Relaxed structures: NbMo8

Films of NbMo8 with (110) faces were cut to different thicknesses. Each has the bulk's composition, and bare surfaces. The in-plane lattice was held at the bulk's, and all atoms relaxed.

The (110) surface of NbMo8 (I4/mmm), 6.7 Å film, relaxed in r2SCAN:
9
Lattice="6.902 0.0015 0 -0.726 3.0798 0 0 0 17.5037" pbc="T T F"
Mo 0 0 6.562
Mo 4.353 1.026 6.593
Mo 1.823 2.055 6.593
Mo 2.208 0.52 8.752
Nb -0.363 1.54 8.752
Mo 3.968 2.561 8.752
Mo 0 0 10.942
Mo 4.353 1.026 10.911
Mo 1.823 2.055 10.911

The (110) surface of NbMo8 (I4/mmm), 6.7 Å film, relaxed in PBEsol:
9
Lattice="6.8524 0 0 -0.7215 3.0606 0 0 0 17.5037" pbc="T T F"
Mo 0 0 6.583
Mo 4.322 1.019 6.606
Mo 1.809 2.042 6.606
Mo 2.191 0.517 8.752
Nb -0.361 1.53 8.752
Mo 3.94 2.544 8.752
Mo 0 0 10.921
Mo 4.322 1.019 10.898
Mo 1.809 2.042 10.898

The (110) surface of NbMo8 (I4/mmm), 6.7 Å film, relaxed in r2SCAN+D3(BJ):
9
Lattice="6.8719 0.0016 0 -0.7228 3.0662 0 0 0 17.5037" pbc="T T F"
Mo 0 0 6.558
Mo 4.334 1.022 6.588
Mo 1.815 2.046 6.588
Mo 2.198 0.518 8.752
Nb -0.361 1.533 8.752
Mo 3.951 2.55 8.752
Mo 0 0 10.946
Mo 4.334 1.022 10.916
Mo 1.815 2.046 10.916

The (110) surface of NbMo8 (I4/mmm), 13.3 Å film, relaxed in r2SCAN:
18
Lattice="6.902 0.0015 0 -0.726 3.0798 0 0 0 24.1732" pbc="T T F"
Mo 0 0 6.547
Mo 4.361 1.028 6.579
Mo 1.815 2.053 6.579
Mo 2.207 0.52 8.712
Nb -0.363 1.54 8.724
Mo 3.969 2.561 8.712
Mo 0 0 10.992
Mo 4.349 1.025 10.973
Mo 1.827 2.056 10.973
Mo 2.19 0.516 13.201
Mo -0.363 1.54 13.182
Mo 3.986 2.565 13.201
Nb 0 0 15.449
Mo 4.332 1.021 15.461
Mo 1.844 2.06 15.461
Mo 2.178 0.514 17.595
Mo -0.363 1.54 17.626
Mo 3.998 2.568 17.595

The (110) surface of NbMo8 (I4/mmm), 13.3 Å film, relaxed in PBEsol:
18
Lattice="6.8524 0 0 -0.7215 3.0606 0 0 0 24.1732" pbc="T T F"
Mo 0 0 6.592
Mo 4.328 1.02 6.617
Mo 1.803 2.04 6.617
Mo 2.189 0.516 8.738
Mo 3.942 2.544 8.738
Nb -0.361 1.53 8.75
Mo 0 0 10.997
Mo 4.318 1.018 10.98
Mo 1.813 2.043 10.98
Mo 2.174 0.512 13.193
Mo -0.361 1.53 13.176
Mo 3.957 2.548 13.193
Nb 0 0 15.423
Mo 4.302 1.014 15.435
Mo 1.829 2.046 15.435
Mo 2.163 0.51 17.556
Mo -0.361 1.53 17.582
Mo 3.968 2.551 17.556

The (110) surface of NbMo8 (I4/mmm), 13.3 Å film, relaxed in r2SCAN+D3(BJ):
18
Lattice="6.8719 0.0016 0 -0.7228 3.0662 0 0 0 24.1732" pbc="T T F"
Mo 0 0 6.555
Mo 4.341 1.023 6.585
Mo 1.808 2.045 6.585
Mo 2.197 0.518 8.724
Nb -0.361 1.533 8.735
Mo 3.952 2.55 8.724
Mo 0 0 10.995
Mo 4.33 1.021 10.976
Mo 1.819 2.047 10.976
Mo 2.18 0.514 13.197
Mo -0.361 1.533 13.178
Mo 3.969 2.554 13.197
Nb 0 0 15.438
Mo 4.313 1.017 15.45
Mo 1.836 2.051 15.45
Mo 2.169 0.511 17.589
Mo -0.361 1.533 17.619
Mo 3.98 2.556 17.589

The (110) surface of NbMo8 (I4/mmm), 20.0 Å film, relaxed in r2SCAN:
27
Lattice="6.902 0.0015 0 -0.726 3.0798 0 0 0 30.8428" pbc="T T F"
Mo 0 0 6.516
Mo 4.361 1.028 6.549
Mo 1.815 2.053 6.549
Mo 2.207 0.52 8.689
Nb -0.363 1.54 8.701
Mo 3.969 2.561 8.689
Mo 4.349 1.025 10.947
Mo 1.827 2.056 10.947
Mo 0 0 10.967
Mo 2.188 0.516 13.174
Mo -0.363 1.54 13.152
Mo 3.988 2.566 13.174
Nb 0 0 15.421
Mo 4.329 1.02 15.421
Mo 1.847 2.061 15.421
Mo 2.188 0.516 17.669
Mo -0.363 1.54 17.691
Mo 3.988 2.566 17.669
Mo 0 0 19.876
Mo 4.349 1.025 19.896
Mo 1.827 2.056 19.896
Nb -0.363 1.54 22.142
Mo 2.207 0.52 22.154
Mo 3.969 2.561 22.154
Mo 0 0 24.327
Mo 4.361 1.028 24.294
Mo 1.815 2.053 24.294

The (110) surface of NbMo8 (I4/mmm), 20.0 Å film, relaxed in PBEsol:
27
Lattice="6.8524 0 0 -0.7215 3.0606 0 0 0 30.8428" pbc="T T F"
Mo 0 0 6.582
Mo 4.33 1.021 6.611
Mo 1.801 2.04 6.611
Mo 2.19 0.516 8.741
Mo 3.941 2.544 8.741
Nb -0.361 1.53 8.751
Mo 0 0 10.998
Mo 4.318 1.018 10.979
Mo 1.813 2.043 10.979
Mo 2.172 0.512 13.19
Mo -0.361 1.53 13.172
Mo 3.959 2.549 13.19
Nb 0 0 15.421
Mo 4.3 1.014 15.421
Mo 1.831 2.047 15.421
Mo 2.172 0.512 17.653
Mo -0.361 1.53 17.671
Mo 3.959 2.549 17.653
Mo 0 0 19.845
Mo 4.318 1.018 19.864
Mo 1.813 2.043 19.864
Mo 2.19 0.516 22.102
Nb -0.361 1.53 22.092
Mo 3.941 2.544 22.102
Mo 4.33 1.021 24.232
Mo 1.801 2.04 24.232
Mo 0 0 24.261

The (110) surface of NbMo8 (I4/mmm), 20.0 Å film, relaxed in r2SCAN+D3(BJ):
27
Lattice="6.8719 0.0016 0 -0.7228 3.0662 0 0 0 30.8428" pbc="T T F"
Mo 0 0 6.537
Mo 4.342 1.024 6.569
Mo 1.807 2.044 6.569
Mo 2.197 0.518 8.715
Nb -0.361 1.533 8.725
Mo 3.952 2.55 8.715
Mo 0 0 10.984
Mo 4.331 1.021 10.964
Mo 1.819 2.047 10.964
Mo 2.178 0.513 13.183
Mo -0.361 1.533 13.162
Mo 3.971 2.554 13.183
Nb 0 0 15.421
Mo 4.311 1.016 15.421
Mo 1.838 2.052 15.421
Mo 2.178 0.513 17.66
Mo -0.361 1.533 17.681
Mo 3.971 2.554 17.66
Mo 0 0 19.859
Mo 4.331 1.021 19.878
Mo 1.819 2.047 19.878
Mo 2.197 0.518 22.128
Nb -0.361 1.533 22.118
Mo 3.952 2.55 22.128
Mo 0 0 24.305
Mo 4.342 1.024 24.274
Mo 1.807 2.044 24.274
